Relaxed structures: Ca3Ag8

The amount of Sr in Ca3Ag8 was varied, by putting it in place of one Ca atom in cells of 44 and 22 atoms. In each cell the atoms and the lattice relaxed.

Ca3Ag8 (Im-3m), relaxed in PBEsol:
{"group": "Im-3m", "cell": {"a": 9.8}, "sites": [["Ag", "8c", 0.25, 0.25, 0.25], ["Ag", "24h", 0, 0.3405, 0.3405], ["Ca", "12e", 0, 0, 0.2815]]}

Ca3Ag8 (Im-3m), relaxed in r2SCAN+rVV10:
{"group": "Im-3m", "cell": {"a": 9.852}, "sites": [["Ag", "8c", 0.25, 0.25, 0.25], ["Ag", "24h", 0, 0.3404, 0.3404], ["Ca", "12e", 0, 0, 0.2812]]}

Ca3Ag8 (Im-3m), relaxed in r2SCAN0+SOC:
{"group": "Im-3m", "cell": {"a": 9.944}, "sites": [["Ag", "8c", 0.25, 0.25, 0.25], ["Ag", "24h", 0, 0.341, 0.341], ["Ca", "12e", 0, 0, 0.2798]]}

Sr substituting for Ca in Ca3Ag8 (Im-3m), 8.33% Sr, relaxed in r2SCAN:
44
Lattice="0 9.9402 0.0009 9.9656 0 0 0 -0.0009 -9.9402" pbc="T T T"
Ag 5.003 1.674 -8.274
Ag 1.624 4.968 -8.338
Ag 8.317 4.969 -8.297
Ag 5.003 8.264 -8.275
Ca 4.981 4.968 -7.78
Ag 7.529 2.438 -7.51
Ag 7.53 7.5 -7.51
Ag 2.511 2.505 -7.443
Ag 2.516 7.428 -7.438
Ca 9.922 -0.001 -7.106
Ag 6.594 -0.002 -6.573
Ag 0.011 3.342 -6.606
Ag 0.012 6.596 -6.607
Ag 3.372 9.938 -6.572
Ag 1.624 1.609 -4.979
Ag 8.317 1.651 -4.979
Ca 4.981 2.168 -4.979
Ca 2.15 4.969 -4.979
Ca 7.839 4.969 -4.979
Ca 4.981 7.77 -4.979
Ag 1.624 8.328 -4.979
Ag 8.317 8.287 -4.979
Ag 3.372 -0.001 -3.386
Ag 0.012 3.341 -3.352
Ag 0.011 6.596 -3.352
Ag 6.594 9.939 -3.385
Ca 9.922 9.938 -2.852
Ag 2.516 2.51 -2.52
Ag 2.511 7.432 -2.516
Ag 7.53 2.438 -2.448
Ag 7.53 7.5 -2.447
Ca 4.981 4.969 -2.178
Ag 5.003 1.673 -1.684
Ag 8.317 4.969 -1.661
Ag 5.003 8.264 -1.684
Ag 1.624 4.969 -1.62
Sr 2.786 -0.001 -0.009
Ca 9.922 2.842 -0.009
Ag 3.372 3.375 -0.01
Ag 6.594 3.376 -0.009
Ag 3.372 6.563 -0.008
Ag 6.594 6.563 -0.009
Ca 9.922 7.096 -0.009
Ca 7.121 9.939 -0.009

Sr substituting for Ca in Ca3Ag8 (Im-3m), 8.33% Sr, relaxed in PBEsol:
44
Lattice="0.0004 9.8243 0.0003 9.8386 0.0004 0.0004 -0.0004 -0.0003 -9.8243" pbc="T T T"
Ag 1.587 4.911 -8.255
Ag 4.937 1.608 -8.224
Ag 8.232 4.911 -8.215
Ag 4.937 8.214 -8.224
Ca 4.918 4.911 -7.678
Ag 7.415 2.424 -7.408
Ag 7.415 7.398 -7.408
Ag 2.497 2.489 -7.344
Ag 2.497 7.334 -7.344
Ca 9.796 -0.001 -7.032
Ag 3.342 -0.001 -6.487
Ag 6.499 -0.001 -6.483
Ag 0.012 3.309 -6.523
Ag 0.013 6.513 -6.523
Ag 1.587 1.578 -4.921
Ag 8.232 1.618 -4.921
Ca 4.918 2.154 -4.921
Ca 2.132 4.911 -4.921
Ca 7.734 4.911 -4.921
Ca 4.918 7.668 -4.921
Ag 1.587 8.244 -4.921
Ag 8.233 8.205 -4.921
Ag 3.342 9.823 -3.355
Ag 6.499 9.823 -3.359
Ag 0.013 3.309 -3.32
Ag 0.013 6.513 -3.319
Ca 9.796 0 -2.81
Ag 2.497 2.489 -2.499
Ag 2.498 7.334 -2.499
Ag 7.415 2.424 -2.434
Ag 7.415 7.399 -2.434
Ca 4.918 4.911 -2.164
Ag 4.937 1.609 -1.619
Ag 1.587 4.911 -1.588
Ag 8.233 4.912 -1.627
Ag 4.937 8.214 -1.618
Sr 2.708 -0.001 -0.009
Ca 9.796 2.801 -0.009
Ag 3.342 3.346 -0.009
Ag 6.499 3.35 -0.009
Ag 3.342 6.477 -0.009
Ag 6.499 6.473 -0.009
Ca 9.796 7.023 -0.009
Ca 7.057 9.824 -0.009

Sr substituting for Ca in Ca3Ag8 (Im-3m), 8.33% Sr, relaxed in r2SCAN+rVV10:
44
Lattice="-0.0001 9.8772 -0.0008 9.9034 -0.0001 -0.0001 0.0001 0.0008 -9.8772" pbc="T T T"
Ag 1.602 4.938 -8.298
Ag 8.279 4.938 -8.258
Ag 4.972 1.644 -8.243
Ag 4.971 8.233 -8.243
Ca 4.95 4.938 -7.717
Ag 7.479 2.426 -7.461
Ag 7.478 7.45 -7.46
Ag 2.501 2.495 -7.392
Ag 2.499 7.383 -7.393
Ca 9.862 0 -7.076
Ag 0.011 3.332 -6.555
Ag 0.011 6.545 -6.555
Ag 3.362 0 -6.524
Ag 6.542 0 -6.52
Ag 1.602 1.589 -4.948
Ag 8.279 1.628 -4.948
Ca 4.95 2.17 -4.948
Ca 2.152 4.938 -4.948
Ca 7.774 4.938 -4.949
Ca 4.95 7.706 -4.949
Ag 8.279 8.248 -4.949
Ag 1.602 8.287 -4.949
Ag 6.542 -0.001 -3.376
Ag 3.362 9.876 -3.373
Ag 0.011 3.332 -3.342
Ag 0.011 6.544 -3.342
Ca 9.862 9.876 -2.821
Ag 2.499 2.493 -2.504
Ag 2.5 7.382 -2.505
Ag 7.478 2.426 -2.437
Ag 7.479 7.45 -2.436
Ca 4.95 4.938 -2.18
Ag 4.971 1.644 -1.654
Ag 4.971 8.232 -1.654
Ag 1.602 4.938 -1.599
Ag 8.279 4.938 -1.639
Sr 2.748 -0.001 -0.009
Ca 9.862 2.81 -0.01
Ag 3.362 3.362 -0.009
Ag 6.542 3.365 -0.01
Ag 3.362 6.513 -0.01
Ag 6.542 6.51 -0.01
Ca 9.862 7.065 -0.01
Ca 7.095 9.876 -0.011

Sr substituting for Ca in Ca3Ag8 (Im-3m), 8.33% Sr, relaxed in HSE06:
44
Lattice="0.0002 10.0315 0.0002 10.0674 0.0002 0.0002 -0.0002 -0.0002 -10.0315" pbc="T T T"
Ag 5.052 1.659 -8.381
Ag 1.61 5.015 -8.443
Ag 8.438 5.015 -8.411
Ag 5.054 8.371 -8.381
Ca 5.039 5.015 -7.846
Ag 7.586 7.543 -7.553
Ag 2.544 2.539 -7.501
Ag 7.582 2.49 -7.549
Ag 2.545 7.49 -7.5
Ca 10.024 -0.001 -7.188
Ag 6.642 -0.001 -6.624
Ag 0.01 3.4 -6.64
Ag 0.011 6.629 -6.639
Ag 3.432 10.03 -6.618
Ag 1.61 1.597 -5.025
Ag 8.438 1.629 -5.025
Ca 5.039 2.194 -5.025
Ca 2.189 5.014 -5.026
Ca 7.9 5.014 -5.025
Ca 5.04 7.835 -5.025
Ag 1.61 8.432 -5.025
Ag 8.438 8.4 -5.025
Ag 3.432 -0.001 -3.433
Ag 0.011 3.401 -3.411
Ag 0.011 6.629 -3.411
Ag 6.642 10.03 -3.426
Ca 10.025 10.03 -2.862
Ag 2.545 2.54 -2.55
Ag 7.586 2.487 -2.497
Ag 2.543 7.492 -2.548
Ag 7.585 7.541 -2.499
Ca 5.04 5.015 -2.205
Ag 5.054 1.659 -1.669
Ag 5.053 8.37 -1.67
Ag 1.61 5.015 -1.608
Ag 8.438 5.015 -1.639
Ca 7.206 -0.001 -0.009
Ca 10.024 2.852 -0.009
Ag 3.432 3.422 -0.01
Ag 6.642 3.416 -0.009
Ag 3.432 6.607 -0.009
Ag 6.642 6.614 -0.01
Ca 10.025 7.178 -0.009
Sr 2.803 10.03 -0.009

Sr substituting for Ca in Ca3Ag8 (Im-3m), 16.7% Sr, relaxed in r2SCAN:
{"group": "I4mm", "cell": {"a": 9.95, "c": 9.981}, "sites": [["Ag", "8c", 0.165, 0.165, 0.5027], ["Ag", "8c", 0.2443, 0.2443, 0.7564], ["Ag", "8d", 0, 0.3383, 0.338], ["Ag", "8d", 0, 0.3412, 0.6596], ["Ca", "2a", 0, 0, 0.7161], ["Ca", "8d", 0, 0.2847, 0.9947], ["Sr", "2a", 0, 0, 0.2785]]}

Sr substituting for Ca in Ca3Ag8 (Im-3m), 16.7% Sr, relaxed in PBEsol:
{"group": "I4mm", "cell": {"a": 9.833, "c": 9.857}, "sites": [["Ag", "8c", 0.1629, 0.1629, 0.5024], ["Ag", "8c", 0.2449, 0.2449, 0.7558], ["Ag", "8d", 0, 0.3396, 0.3395], ["Ag", "8d", 0, 0.3422, 0.6586], ["Ca", "2a", 0, 0, 0.7173], ["Ca", "8d", 0, 0.2834, 0.9953], ["Sr", "2a", 0, 0, 0.2764]]}

Sr substituting for Ca in Ca3Ag8 (Im-3m), 16.7% Sr, relaxed in r2SCAN+rVV10:
{"group": "I4mm", "cell": {"a": 9.887, "c": 9.912}, "sites": [["Ag", "8c", 0.1637, 0.1637, 0.5027], ["Ag", "8c", 0.2444, 0.2444, 0.7562], ["Ag", "8d", 0, 0.339, 0.3389], ["Ag", "8d", 0, 0.3422, 0.6586], ["Ca", "2a", 0, 0, 0.7175], ["Ca", "8d", 0, 0.2835, 0.995], ["Sr", "2a", 0, 0, 0.277]]}
